Relaxed structures from a DFT study of vanadium (V, which isn't a vacancy) on Ga's site in ZnInGaO4 (R3m)

They can include metastable forms and reference structures, such as a clean host or a free molecule. Learned potentials proposed many of the starting structures, and made any amorphous part.

A periodic cell (Ga8In9O36VZn9, charge +2), relaxed in r2SCAN:
63
Lattice="-4.966 -8.6013 0 4.966 -8.6013 0 -1.6553 -4.7785 8.5883" pbc="T T T"
Zn -1.651 -14.328 0.008
Zn -4.957 -8.61 0.012
Zn 1.648 -8.613 0.007
Zn -0.019 -5.727 0.008
O 1.652 -6.691 0.54
O 0.036 -15.273 0.582
O -1.62 -12.399 0.578
O 1.65 -12.421 0.625
O -3.304 -9.566 0.552
O -0.006 -9.604 0.578
O 3.31 -9.601 0.583
O -1.697 -6.679 0.593
O -0.034 -3.798 0.594
O 0.001 -17.205 2.502
Ga -0.035 -15.304 2.519
O -1.665 -14.341 2.495
O 1.66 -14.205 2.529
Ga -1.681 -12.45 2.525
O -3.307 -11.478 2.508
O 0.112 -11.536 2.521
O 3.199 -11.54 2.53
Ga -3.302 -9.564 2.512
Ga 0.008 -9.524 2.524
Ga 3.303 -9.523 2.519
O -1.647 -8.602 2.508
O 1.655 -8.592 2.497
Ga -1.615 -6.706 2.533
Ga 1.654 -6.69 2.514
O 0.011 -5.742 2.5
Ga 0.033 -3.852 2.534
V 1.655 -12.426 2.552
O -1.66 -18.209 4.438
O 0.038 -15.265 4.437
O 1.651 -12.423 4.43
O -3.313 -15.292 4.467
O -5.002 -12.41 4.46
O -1.612 -12.403 4.454
O -3.302 -9.564 4.455
O 0.001 -9.61 4.452
O -1.688 -6.668 4.458
In 0.005 -17.207 5.479
In -1.655 -14.332 5.52
In -3.307 -11.464 5.526
In -1.658 -8.609 5.525
In 1.651 -8.607 5.519
In 1.653 -14.356 5.602
In -0.023 -11.456 5.632
In 3.326 -11.459 5.603
In 0 -5.737 5.551
O -1.636 -16.26 6.556
O -3.305 -13.365 6.593
O 0.003 -13.386 6.615
O -4.957 -10.487 6.596
O -1.681 -10.499 6.63
O 1.661 -10.514 6.616
O -3.328 -7.668 6.595
O -0.01 -7.661 6.592
O -1.673 -4.77 6.619
Zn -1.669 -16.242 8.494
Zn -4.961 -10.521 8.525
Zn -3.303 -7.649 8.524
Zn -3.312 -13.381 8.567
Zn -0.004 -7.651 8.567

A periodic cell (Ga8In9O36VZn9, atomic moments summing to 1.9 μB), relaxed in r2SCAN:
63
Lattice="-4.966 -8.6013 0 4.966 -8.6013 0 -1.6553 -4.7785 8.5883" pbc="T T T"
O 1.658 -12.423 0.479
O 1.657 -6.694 0.549
O 0.006 -15.293 0.556
O -1.654 -12.418 0.555
O -3.308 -9.566 0.553
O -0.007 -9.566 0.556
O 3.313 -9.565 0.558
O -1.659 -6.698 0.552
O -0.005 -3.82 0.554
O 0.004 -17.209 2.504
Ga -0.001 -15.304 2.517
O -1.651 -14.337 2.5
O 1.657 -14.349 2.507
Ga -1.664 -12.424 2.518
V 1.656 -12.427 2.54
O -3.312 -11.469 2.509
O -0.006 -11.468 2.508
O 3.317 -11.466 2.521
Ga -3.309 -9.561 2.518
Ga -0.004 -9.554 2.517
Ga 3.316 -9.552 2.519
O -1.656 -8.607 2.51
O 1.656 -8.602 2.501
Ga -1.652 -6.702 2.516
Ga 1.656 -6.689 2.515
O -0.001 -5.736 2.494
Ga 0.007 -3.824 2.518
O -1.657 -18.158 4.466
O -3.314 -15.29 4.464
O 0 -15.289 4.465
O -4.968 -12.432 4.468
O -1.65 -12.425 4.469
O -3.31 -9.56 4.469
O 0.003 -9.563 4.468
O -1.652 -6.686 4.465
O 1.652 -12.425 4.556
In -0.001 -17.204 5.547
In -1.66 -14.335 5.546
In -3.311 -11.47 5.543
In -1.654 -8.603 5.538
In 1.651 -8.599 5.545
In 1.655 -14.343 5.567
In -0.01 -11.463 5.585
In 3.316 -11.466 5.567
In 0 -5.736 5.553
O -1.663 -16.243 6.589
O -3.313 -13.377 6.605
O -0.018 -13.391 6.62
O -4.963 -10.515 6.595
O -1.668 -10.505 6.613
O 1.656 -10.493 6.619
O -3.306 -7.648 6.592
O -0.005 -7.647 6.604
O -1.644 -4.786 6.62
Zn -3.305 -19.11 8.585
Zn -1.649 -16.253 8.555
Zn -3.313 -13.387 8.571
Zn -0.004 -13.392 8.585
Zn -4.962 -10.505 8.562
Zn -1.658 -10.516 8.582
Zn -3.315 -7.65 8.555
Zn -0.001 -7.652 8.57
Zn -1.651 -4.784 8.586

A periodic cell (Ga8In9O36VZn9, charge -2, atomic moments summing to 3.4 μB), relaxed in r2SCAN:
63
Lattice="-4.966 -8.6013 0 4.966 -8.6013 0 -1.6553 -4.7785 8.5883" pbc="T T T"
Zn 0.012 -11.476 0.026
Zn -3.316 -5.754 -0.001
Zn -1.653 -2.863 0.005
O 1.672 -12.445 0.423
O -0.02 -15.305 0.537
O -1.667 -12.437 0.539
O 0.005 -9.541 0.537
O 3.306 -9.541 0.535
O -1.641 -6.707 0.536
O 1.649 -6.687 0.546
O 0.016 -3.831 0.537
O -3.307 -9.563 0.551
O 0.006 -17.209 2.495
Ga -0.01 -15.309 2.526
O 1.645 -14.472 2.491
O -1.66 -14.339 2.498
Ga -1.656 -12.424 2.52
V 1.662 -12.449 2.51
O -3.306 -11.464 2.504
O -0.102 -11.402 2.49
O 3.407 -11.396 2.494
Ga -3.312 -9.558 2.526
Ga 0.001 -9.55 2.52
Ga 3.318 -9.544 2.525
O -1.658 -8.61 2.503
O 1.657 -8.593 2.499
Ga -1.653 -6.711 2.518
Ga 1.651 -6.685 2.521
O -0.005 -5.731 2.492
Ga 0.011 -3.812 2.517
O -1.656 -18.132 4.49
O -3.317 -15.288 4.475
O -0.022 -15.306 4.49
O -4.952 -12.435 4.473
O -1.671 -12.439 4.48
O -3.317 -9.554 4.48
O 0.006 -9.533 4.483
O -1.638 -6.699 4.475
O 1.668 -12.438 4.555
In 1.654 -14.335 5.545
In -3.313 -11.473 5.548
In 0.007 -11.473 5.525
In 3.307 -11.47 5.539
In -0.006 -17.201 5.589
In -1.66 -14.337 5.56
In -1.654 -8.599 5.551
In 1.656 -8.596 5.562
In -0.003 -5.732 5.551
O -1.674 -16.235 6.628
O -3.317 -13.382 6.613
O -0.015 -13.38 6.615
O -4.969 -10.532 6.604
O -1.652 -10.515 6.599
O 1.649 -10.502 6.615
O -3.298 -7.637 6.609
O -0.001 -7.638 6.615
O -1.64 -4.788 6.62
Zn -3.309 -13.391 8.576
Zn 0.001 -13.375 8.575
Zn -1.658 -10.515 8.569
Zn 1.652 -10.518 8.576
Zn 0.006 -7.648 8.578
Zn -1.654 -4.786 8.581

A periodic cell (Ga8In9O36VZn9, charge -2, atomic moments summing to 1.9 μB), relaxed in r2SCAN:
63
Lattice="-4.966 -8.6013 0 4.966 -8.6013 0 -1.6553 -4.7785 8.5883" pbc="T T T"
Zn -1.65 -14.335 0.003
Zn 1.653 -8.613 0.002
O 0.007 -15.297 0.546
O -1.657 -12.42 0.549
O 1.656 -12.428 0.5
O -3.303 -9.567 0.544
O -0.008 -9.564 0.55
O 3.315 -9.566 0.547
O -1.659 -6.702 0.55
O 1.655 -6.694 0.545
O 0.005 -3.822 0.549
O 0.005 -17.207 2.492
Ga -0.006 -15.302 2.518
O -1.655 -14.337 2.492
O 1.652 -14.347 2.486
Ga -1.662 -12.427 2.517
O -3.308 -11.467 2.502
O -0.002 -11.469 2.481
O 3.318 -11.462 2.486
Ga -3.31 -9.559 2.518
Ga -0.003 -9.552 2.518
Ga 3.316 -9.548 2.518
O -1.657 -8.607 2.502
O 1.655 -8.604 2.494
Ga -1.652 -6.701 2.517
Ga 1.654 -6.691 2.517
O -0.004 -5.734 2.49
Ga 0.01 -3.824 2.516
V 1.66 -12.428 2.584
O -1.655 -18.165 4.469
O -3.315 -15.289 4.464
O 0.005 -15.29 4.469
O -4.974 -12.421 4.464
O -1.647 -12.418 4.468
O 1.651 -12.42 4.549
O -3.314 -9.557 4.469
O -0.002 -9.569 4.469
O -1.663 -6.686 4.466
In -1.658 -14.336 5.544
In -3.313 -11.467 5.541
In -1.659 -8.603 5.542
In 1.655 -8.599 5.543
In -0.002 -5.732 5.544
In -0.001 -17.204 5.552
In 1.655 -14.34 5.58
In -0.008 -11.466 5.592
In 3.316 -11.466 5.58
O -1.661 -16.244 6.599
O -3.313 -13.376 6.6
O -0.014 -13.388 6.627
O -4.96 -10.514 6.608
O -1.667 -10.507 6.62
O 1.656 -10.498 6.627
O -3.308 -7.65 6.607
O -0.005 -7.647 6.598
O -1.645 -4.785 6.623
Zn -1.645 -16.257 8.567
Zn -3.311 -13.386 8.563
Zn -4.961 -10.503 8.573
Zn -1.661 -10.515 8.585
Zn -3.321 -7.661 8.573
Zn 0.001 -7.65 8.562
Zn -1.649 -4.787 8.586

A periodic cell (Ga8In9O36VZn9, charge +1, atomic moments summing to 0.9 μB), relaxed in r2SCAN:
63
Lattice="-4.966 -8.6013 0 4.966 -8.6013 0 -1.6553 -4.7785 8.5883" pbc="T T T"
Zn -1.646 -14.33 0.007
Zn -4.96 -8.609 0.003
Zn 1.652 -8.616 0.007
Zn -0.01 -5.733 0.005
O 1.657 -6.693 0.546
O 0.024 -15.287 0.571
O -1.629 -12.403 0.577
O 1.649 -12.424 0.559
O -3.304 -9.565 0.553
O -0.008 -9.594 0.578
O 3.315 -9.584 0.571
O -1.679 -6.688 0.57
O -0.015 -3.81 0.569
O 0.005 -17.208 2.506
Ga -0.009 -15.299 2.519
O -1.658 -14.341 2.498
O 1.664 -14.261 2.519
Ga -1.692 -12.446 2.526
V 1.605 -12.403 2.537
O -3.318 -11.474 2.506
O 0.058 -11.502 2.529
O 3.248 -11.515 2.52
Ga -3.306 -9.561 2.515
Ga 3.31 -9.551 2.519
Ga 0.001 -9.515 2.526
O -1.655 -8.595 2.506
O 1.658 -8.598 2.498
Ga -1.638 -6.688 2.525
Ga 1.655 -6.691 2.517
O 0.007 -5.739 2.493
Ga 0.003 -3.84 2.525
O -1.656 -18.185 4.452
O -3.313 -15.291 4.467
O 0.022 -15.28 4.451
O -4.977 -12.422 4.465
O -1.625 -12.408 4.46
O 1.656 -12.427 4.489
O -3.3 -9.565 4.463
O 0 -9.594 4.46
O -1.665 -6.683 4.465
In 0.005 -17.207 5.504
In -1.654 -14.333 5.524
In -3.309 -11.468 5.535
In -1.656 -8.605 5.535
In 1.654 -8.605 5.524
In 0 -5.735 5.55
In 1.657 -14.344 5.572
In -0.006 -11.466 5.616
In 3.318 -11.469 5.568
O -1.647 -16.252 6.569
O -3.302 -13.375 6.6
O -0.008 -13.392 6.623
O -4.963 -10.501 6.593
O -1.67 -10.506 6.624
O 1.662 -10.502 6.623
O -3.32 -7.657 6.594
O -0.001 -7.657 6.599
O -1.658 -4.778 6.619
Zn -1.66 -16.246 8.51
Zn -4.964 -10.513 8.541
Zn -3.312 -7.654 8.544
Zn -3.311 -13.382 8.571
Zn -0.002 -7.651 8.57

A periodic cell (Ga24In25O100VZn25, charge +2), relaxed in r2SCAN:
175
Lattice="-8.2766 -4.7785 8.5883 0 9.557 8.5883 -8.2766 4.7785 -8.5883" pbc="T T T"
Ga -9.93 3.823 -6.071
Ga -6.622 3.823 -6.071
O -8.276 4.778 -6.07
Ga -8.276 6.688 -6.071
O -9.94 3.819 -4.118
O -6.615 3.819 -4.117
O -8.277 6.699 -4.118
In -9.937 1.909 -3.055
In -6.618 1.91 -3.054
In -11.591 4.776 -3.055
In -8.278 4.779 -3.091
In -4.963 4.777 -3.055
In -9.932 7.65 -3.055
In -6.622 7.651 -3.055
In -13.246 1.909 -3.036
In -3.308 1.91 -3.036
In -8.277 10.517 -3.036
O -11.58 2.872 -1.97
O -8.278 2.877 -1.996
O -4.975 2.872 -1.969
O -9.925 5.73 -1.998
O -6.631 5.73 -1.996
O -8.277 8.593 -1.97
Zn -8.276 2.852 -0.068
Zn -9.947 5.743 -0.07
Zn -6.607 5.741 -0.068
Zn -11.587 2.868 -0.009
Zn -4.966 2.867 -0.008
Zn -8.277 8.601 -0.009
O -13.234 1.917 0.552
O -9.897 1.937 0.591
O -6.656 1.936 0.592
O -3.318 1.916 0.553
O -11.549 4.797 0.59
O -8.277 4.779 0.625
O -5.004 4.797 0.592
O -9.928 7.603 0.59
O -6.626 7.603 0.591
O -8.277 10.503 0.552
Ga -11.592 -0.959 2.523
Ga -8.276 -0.959 2.524
Ga -4.959 -0.959 2.524
O -13.244 -0.002 2.509
O -9.934 0.001 2.507
O -6.618 0.001 2.508
O -3.308 -0.002 2.51
Ga -13.261 1.9 2.521
Ga -9.977 1.891 2.534
Ga -6.574 1.89 2.536
Ga -3.291 1.9 2.521
O -14.899 2.866 2.508
O -11.603 2.858 2.508
O -4.949 2.857 2.508
O -1.652 2.866 2.51
O -8.274 3.001 2.527
Ga -11.627 4.749 2.534
Ga -4.924 4.749 2.536
Ga -14.903 4.775 2.523
Ga -1.649 4.775 2.524
O -13.241 5.731 2.507
O -9.817 5.667 2.526
O -6.736 5.665 2.527
O -3.309 5.731 2.508
Ga -13.244 7.647 2.524
Ga -3.308 7.647 2.524
Ga -9.926 7.695 2.534
Ga -6.626 7.695 2.534
O -11.584 8.602 2.507
O -8.276 8.619 2.509
O -4.968 8.602 2.507
Ga -11.586 10.519 2.523
Ga -8.276 10.535 2.521
Ga -4.966 10.519 2.523
O -9.931 11.471 2.508
O -6.62 11.471 2.509
V -8.276 4.778 2.552
O -8.277 4.779 4.423
O -11.586 -0.955 4.474
O -8.277 -0.95 4.469
O -4.969 -0.956 4.475
O -13.237 1.915 4.474
O -9.895 1.937 4.457
O -6.658 1.936 4.459
O -3.318 1.916 4.475
O -14.897 4.781 4.474
O -11.549 4.799 4.458
O -5.005 4.798 4.459
O -1.657 4.781 4.475
O -13.239 7.643 4.47
O -9.931 7.602 4.458
O -6.625 7.601 4.457
O -3.316 7.643 4.47
O -11.589 10.511 4.474
O -8.277 10.507 4.474
O -4.966 10.511 4.474
In -8.278 -2.868 5.544
In -9.931 -0.011 5.547
In -6.624 -0.011 5.547
In -11.59 2.867 5.543
In -4.965 2.867 5.545
In -13.253 5.741 5.547
In -3.303 5.742 5.548
In -14.9 8.603 5.544
In -11.599 8.607 5.547
In -8.278 8.604 5.543
In -4.956 8.606 5.547
In -1.655 8.603 5.544
In -8.276 2.847 5.617
In -9.951 5.745 5.618
In -6.604 5.744 5.617
O -9.933 -1.912 6.607
O -6.622 -1.913 6.606
O -8.278 0.941 6.618
O -11.58 0.961 6.603
O -4.973 0.96 6.603
O -13.236 3.827 6.603
O -9.928 3.826 6.608
O -6.627 3.826 6.609
O -3.318 3.827 6.603
O -14.9 6.692 6.607
O -11.603 6.699 6.618
O -8.277 6.685 6.608
O -4.953 6.698 6.618
O -1.654 6.691 6.606
O -9.932 9.549 6.603
O -6.623 9.548 6.603
O -13.245 9.558 6.607
O -3.311 9.558 6.607
Zn -9.931 -1.916 8.573
Zn -6.623 -1.916 8.572
Zn -8.277 0.939 8.595
Zn -11.587 0.955 8.575
Zn -4.966 0.955 8.575
Zn -13.243 3.823 8.575
Zn -9.936 3.82 8.6
Zn -6.618 3.821 8.6
Zn -3.31 3.823 8.576
Zn -14.901 6.693 8.573
Zn -11.602 6.698 8.595
Zn -8.276 6.694 8.6
Zn -4.952 6.698 8.595
Zn -1.652 6.693 8.573
Zn -13.247 9.558 8.573
Zn -9.932 9.557 8.575
Zn -6.621 9.557 8.575
Zn -3.306 9.558 8.573
O -8.277 -2.868 9.141
O -9.945 -0.004 9.143
O -6.609 -0.004 9.142
O -11.597 2.861 9.141
O -8.277 2.86 9.134
O -4.957 2.862 9.141
O -13.253 5.725 9.142
O -9.938 5.738 9.133
O -6.615 5.738 9.134
O -3.301 5.725 9.142
O -14.899 8.602 9.141
O -11.585 8.615 9.142
O -8.277 8.613 9.141
O -4.969 8.615 9.143
O -1.654 8.602 9.14
O -8.276 0.952 11.084
Ga -8.276 2.866 11.112
O -9.932 3.822 11.081
O -6.619 3.822 11.082
Ga -9.932 5.735 11.112
Ga -6.62 5.734 11.112
O -11.589 6.691 11.083
O -8.276 6.691 11.081
O -4.962 6.691 11.084
O -8.278 2.867 13.058
O -9.934 5.735 13.057
O -6.622 5.736 13.058
O -8.278 4.779 15.19
Zn -8.277 4.778 17.158

A periodic cell (Ga24In25O100VZn25, atomic moments summing to 1.9 μB), relaxed in r2SCAN:
175
Lattice="-8.2766 -4.7785 8.5883 0 9.557 8.5883 -8.2766 4.7785 -8.5883" pbc="T T T"
Ga -9.931 3.823 -6.065
Ga -6.622 3.823 -6.065
O -8.276 4.778 -6.085
Ga -8.277 6.688 -6.065
O -9.933 3.824 -4.116
O -6.624 3.824 -4.116
O -8.278 6.69 -4.116
In -13.243 1.912 -3.039
In -9.934 1.911 -3.043
In -6.622 1.911 -3.043
In -3.313 1.912 -3.038
In -11.589 4.778 -3.043
In -8.278 4.779 -3.033
In -4.967 4.778 -3.044
In -9.933 7.647 -3.043
In -6.623 7.647 -3.044
In -8.278 10.512 -3.038
O -11.59 2.867 -1.981
O -8.278 2.86 -1.989
O -4.967 2.867 -1.981
O -9.94 5.738 -1.989
O -6.616 5.738 -1.989
O -8.278 8.602 -1.981
Zn -11.586 2.869 -0.012
Zn -8.277 2.875 -0.015
Zn -4.968 2.868 -0.011
Zn -9.925 5.73 -0.016
Zn -6.629 5.73 -0.017
Zn -8.277 8.599 -0.011
O -8.277 4.779 0.505
O -13.244 1.912 0.553
O -9.933 1.909 0.554
O -6.622 1.908 0.554
O -3.311 1.911 0.553
O -11.591 4.78 0.554
O -4.964 4.78 0.555
O -9.935 7.648 0.554
O -6.62 7.647 0.554
O -8.277 10.513 0.552
Ga -11.589 -0.957 2.523
Ga -8.277 -0.956 2.525
Ga -4.964 -0.957 2.523
O -13.243 0 2.506
O -9.933 -0.005 2.51
O -6.619 -0.005 2.51
O -3.31 0 2.506
Ga -13.243 1.911 2.523
Ga -9.937 1.902 2.522
Ga -6.616 1.902 2.523
Ga -3.31 1.911 2.523
O -14.898 2.867 2.506
O -11.585 2.868 2.506
O -8.276 2.853 2.495
O -4.967 2.868 2.506
O -1.655 2.867 2.506
Ga -14.9 4.777 2.523
Ga -11.597 4.778 2.522
Ga -4.955 4.779 2.523
Ga -1.653 4.777 2.523
O -13.247 5.735 2.51
O -9.944 5.741 2.494
O -6.609 5.741 2.498
O -3.306 5.735 2.51
Ga -13.243 7.646 2.525
Ga -3.31 7.646 2.525
Ga -9.937 7.654 2.522
Ga -6.616 7.654 2.522
O -11.59 8.604 2.51
O -8.276 8.599 2.506
O -4.963 8.604 2.51
Ga -11.587 10.515 2.523
Ga -8.277 10.513 2.523
Ga -4.966 10.514 2.523
O -9.932 11.468 2.506
O -6.621 11.468 2.506
V -8.276 4.778 2.586
O -11.59 -0.957 4.473
O -8.278 -0.956 4.475
O -4.967 -0.957 4.474
O -13.24 1.914 4.471
O -9.926 1.915 4.475
O -6.629 1.915 4.476
O -3.316 1.914 4.471
O -14.901 4.78 4.473
O -11.583 4.783 4.475
O -8.279 4.778 4.549
O -4.972 4.783 4.476
O -1.655 4.779 4.474
O -13.245 7.646 4.475
O -9.934 7.639 4.475
O -6.621 7.64 4.476
O -3.311 7.647 4.475
O -11.59 10.515 4.473
O -8.278 10.509 4.471
O -4.966 10.515 4.473
In -8.278 -2.867 5.549
In -9.935 -0.002 5.546
In -6.621 -0.001 5.546
In -11.589 2.867 5.547
In -4.967 2.867 5.548
In -13.246 5.734 5.546
In -3.31 5.734 5.547
In -14.9 8.602 5.549
In -11.589 8.604 5.546
In -8.278 8.602 5.547
In -4.967 8.604 5.547
In -1.656 8.602 5.549
In -8.278 2.859 5.581
In -9.94 5.738 5.581
In -6.615 5.739 5.579
O -9.932 -1.913 6.608
O -6.623 -1.913 6.608
O -8.278 0.947 6.614
O -11.587 0.955 6.606
O -4.969 0.955 6.606
O -13.244 3.825 6.606
O -9.946 3.815 6.625
O -6.61 3.816 6.624
O -3.312 3.825 6.607
O -14.9 6.692 6.607
O -11.596 6.695 6.614
O -8.278 6.705 6.624
O -4.96 6.694 6.614
O -1.655 6.692 6.608
O -13.246 9.557 6.607
O -9.935 9.556 6.606
O -6.621 9.556 6.606
O -3.31 9.557 6.608
Zn -9.933 -1.912 8.576
Zn -6.622 -1.912 8.576
Zn -11.588 0.956 8.574
Zn -8.277 0.954 8.582
Zn -4.967 0.956 8.574
Zn -13.243 3.823 8.574
Zn -9.936 3.821 8.59
Zn -6.619 3.821 8.589
Zn -3.312 3.823 8.574
Zn -14.899 6.69 8.576
Zn -11.59 6.691 8.582
Zn -8.277 6.694 8.589
Zn -4.965 6.691 8.582
Zn -1.656 6.69 8.577
Zn -13.243 9.558 8.576
Zn -9.932 9.557 8.574
Zn -6.622 9.557 8.574
Zn -3.311 9.558 8.577
O -8.277 -2.867 9.14
O -9.933 -0.001 9.142
O -6.622 -0.001 9.142
O -11.591 2.865 9.147
O -8.278 2.866 9.145
O -4.964 2.865 9.146
O -13.245 5.734 9.141
O -9.934 5.735 9.145
O -6.621 5.735 9.145
O -3.311 5.734 9.141
O -14.899 8.601 9.14
O -11.588 8.603 9.141
O -8.277 8.605 9.146
O -4.966 8.602 9.142
O -1.656 8.601 9.14
O -8.276 0.955 11.094
Ga -8.276 2.866 11.114
O -9.931 3.823 11.095
O -6.621 3.823 11.095
Ga -9.933 5.734 11.114
Ga -6.621 5.734 11.114
O -11.588 6.69 11.093
O -8.277 6.689 11.095
O -4.965 6.69 11.094
O -8.278 2.867 13.063
O -9.933 5.734 13.063
O -6.623 5.735 13.063
O -8.278 4.779 15.196
Zn -8.277 4.779 17.165

A periodic cell (Ga24In25O100VZn25, charge +1, atomic moments summing to 0.9 μB), relaxed in r2SCAN:
175
Lattice="-8.2766 -4.7785 8.5883 0 9.557 8.5883 -8.2766 4.7785 -8.5883" pbc="T T T"
Ga -9.933 3.823 -6.071
Ga -6.621 3.822 -6.07
O -8.277 4.778 -6.078
Ga -8.277 6.69 -6.071
O -9.937 3.82 -4.12
O -6.618 3.821 -4.12
O -8.277 6.695 -4.12
In -11.594 4.776 -3.057
In -8.276 4.778 -3.072
In -9.933 7.651 -3.057
In -13.245 1.912 -3.036
In -9.937 1.911 -3.048
In -6.619 1.91 -3.049
In -3.312 1.911 -3.038
In -4.965 4.776 -3.048
In -6.624 7.649 -3.047
In -8.279 10.513 -3.036
O -11.583 2.874 -1.972
O -8.279 2.871 -1.994
O -4.973 2.87 -1.975
O -9.931 5.733 -2.002
O -6.627 5.733 -1.994
O -8.281 8.593 -1.973
Zn -9.938 5.738 -0.068
Zn -11.583 2.87 -0.007
Zn -8.276 2.863 -0.046
Zn -4.969 2.868 -0.008
Zn -6.618 5.735 -0.045
Zn -8.277 8.596 -0.007
O -13.237 1.917 0.553
O -9.913 1.922 0.573
O -6.642 1.921 0.569
O -3.315 1.914 0.552
O -11.561 4.797 0.583
O -8.279 4.779 0.558
O -4.984 4.79 0.568
O -9.934 7.613 0.583
O -6.622 7.624 0.572
O -8.279 10.505 0.553
Ga -11.588 -0.956 2.523
Ga -8.276 -0.958 2.525
Ga -4.966 -0.956 2.522
O -13.243 -0.001 2.505
O -9.93 0.003 2.507
O -6.622 0.004 2.506
O -3.311 0 2.507
Ga -13.251 1.904 2.522
Ga -9.941 1.904 2.528
Ga -6.606 1.907 2.528
Ga -3.306 1.908 2.52
O -14.897 2.867 2.505
O -11.591 2.861 2.503
O -8.268 2.946 2.513
O -4.964 2.865 2.499
O -1.656 2.867 2.507
Ga -14.906 4.776 2.524
Ga -11.628 4.755 2.534
V -8.322 4.803 2.533
Ga -4.956 4.768 2.528
Ga -1.656 4.778 2.522
O -13.247 5.733 2.509
O -9.869 5.697 2.527
O -6.684 5.688 2.513
O -3.316 5.732 2.506
Ga -13.247 7.648 2.526
Ga -3.309 7.645 2.525
Ga -9.932 7.692 2.534
Ga -6.62 7.656 2.527
O -11.589 8.605 2.508
O -8.274 8.606 2.503
O -4.968 8.598 2.506
Ga -11.59 10.52 2.524
Ga -8.275 10.523 2.522
Ga -4.966 10.513 2.523
O -9.932 11.468 2.505
O -6.622 11.468 2.505
O -11.587 -0.955 4.474
O -8.278 -0.954 4.474
O -4.97 -0.956 4.474
O -13.239 1.916 4.473
O -9.917 1.924 4.463
O -6.636 1.92 4.467
O -3.319 1.916 4.471
O -14.898 4.779 4.476
O -11.563 4.793 4.462
O -8.275 4.776 4.479
O -4.981 4.785 4.467
O -1.658 4.781 4.473
O -13.241 7.644 4.475
O -9.933 7.616 4.462
O -6.625 7.626 4.463
O -3.314 7.644 4.474
O -11.589 10.512 4.476
O -8.279 10.506 4.472
O -4.968 10.511 4.474
In -8.278 -2.87 5.546
In -9.932 -0.004 5.546
In -6.623 -0.003 5.548
In -11.588 2.867 5.546
In -4.967 2.867 5.549
In -13.247 5.738 5.549
In -3.31 5.736 5.548
In -14.903 8.604 5.547
In -11.593 8.602 5.549
In -8.277 8.601 5.546
In -4.963 8.602 5.547
In -1.655 8.603 5.546
In -8.278 2.858 5.577
In -9.939 5.737 5.603
In -6.615 5.738 5.575
O -9.933 -1.912 6.606
O -6.623 -1.911 6.607
O -11.586 0.958 6.603
O -8.279 0.951 6.611
O -4.966 0.956 6.607
O -13.239 3.826 6.603
O -9.936 3.821 6.614
O -6.623 3.823 6.611
O -3.311 3.821 6.608
O -14.9 6.691 6.607
O -11.595 6.694 6.616
O -8.278 6.693 6.614
O -4.964 6.692 6.611
O -1.657 6.691 6.607
O -13.245 9.557 6.607
O -9.933 9.552 6.603
O -6.624 9.554 6.603
O -3.312 9.557 6.606
Zn -9.932 -1.912 8.574
Zn -6.623 -1.912 8.574
Zn -11.588 0.956 8.574
Zn -8.278 0.951 8.582
Zn -4.966 0.957 8.576
Zn -13.243 3.822 8.575
Zn -9.935 3.819 8.591
Zn -6.62 3.822 8.586
Zn -3.312 3.822 8.576
Zn -14.901 6.691 8.575
Zn -11.595 6.694 8.588
Zn -8.275 6.693 8.59
Zn -4.963 6.692 8.582
Zn -1.655 6.692 8.574
Zn -13.245 9.559 8.575
Zn -9.932 9.556 8.575
Zn -6.622 9.557 8.574
Zn -3.31 9.558 8.574
O -8.278 -2.866 9.14
O -9.938 -0.001 9.142
O -6.616 0 9.143
O -11.594 2.864 9.144
O -8.276 2.865 9.141
O -4.961 2.864 9.146
O -13.249 5.729 9.142
O -9.935 5.735 9.138
O -6.62 5.734 9.141
O -3.308 5.729 9.143
O -14.899 8.602 9.139
O -11.586 8.608 9.142
O -8.277 8.607 9.143
O -4.969 8.606 9.141
O -1.657 8.602 9.14
O -8.278 0.953 11.091
Ga -8.277 2.866 11.113
O -9.933 3.822 11.089
O -6.621 3.822 11.091
Ga -9.933 5.734 11.112
Ga -6.621 5.735 11.113
O -11.589 6.691 11.089
O -8.277 6.69 11.089
O -4.965 6.692 11.091
O -8.278 2.864 13.062
O -9.936 5.735 13.061
O -6.62 5.735 13.062
O -8.279 4.779 15.194
Zn -8.278 4.779 17.161

A periodic cell (Ga8In9O36VZn9, charge +2), relaxed in HSE06:
63
Lattice="-4.966 -8.6013 0 4.966 -8.6013 0 -1.6553 -4.7785 8.5883" pbc="T T T"
Zn -1.653 -14.33 -0.001
Zn -4.961 -8.607 0.006
Zn -0.014 -5.729 0.001
O 1.653 -6.692 0.545
O 0.035 -15.273 0.593
O -1.623 -12.403 0.588
O 1.651 -12.424 0.641
O -3.308 -9.562 0.559
O -0.004 -9.599 0.589
O 3.31 -9.6 0.593
O -1.691 -6.678 0.603
O -0.03 -3.802 0.603
O -0.002 -17.203 2.509
Ga -0.041 -15.303 2.525
O -1.669 -14.343 2.504
O 1.66 -14.174 2.529
Ga -1.682 -12.455 2.53
O 0.139 -11.552 2.526
O 3.172 -11.556 2.53
O -3.306 -11.478 2.516
Ga -3.305 -9.562 2.516
Ga 0.011 -9.521 2.53
Ga 3.299 -9.519 2.525
O -1.646 -8.604 2.516
O 1.654 -8.589 2.504
Ga -1.609 -6.706 2.537
Ga 1.655 -6.692 2.519
O 0.016 -5.745 2.507
Ga 0.036 -3.858 2.537
V 1.656 -12.427 2.555
O -1.659 -18.206 4.441
O 0.037 -15.267 4.441
O 1.653 -12.425 4.41
O -3.313 -15.292 4.474
O -5 -12.41 4.459
O -1.614 -12.404 4.454
O -3.305 -9.562 4.461
O 0.001 -9.607 4.454
O -1.687 -6.67 4.458
In 0.005 -17.207 5.484
In -1.656 -14.332 5.515
In -3.307 -11.464 5.52
In -1.658 -8.608 5.52
In 1.65 -8.606 5.515
In 0 -5.737 5.544
In 1.654 -14.355 5.588
In -0.022 -11.458 5.615
In 3.325 -11.46 5.589
O -1.639 -16.258 6.555
O -3.307 -13.365 6.586
O 0.005 -13.384 6.597
O -4.959 -10.493 6.587
O -1.677 -10.501 6.614
O 1.661 -10.517 6.598
O -3.325 -7.663 6.586
O -0.012 -7.659 6.586
O -1.673 -4.77 6.603
Zn -1.671 -16.24 8.502
Zn -4.959 -10.526 8.526
Zn -3.298 -7.649 8.526
Zn -3.315 -13.38 8.57
Zn -0.006 -13.388 8.587
Zn -0.004 -7.646 8.57
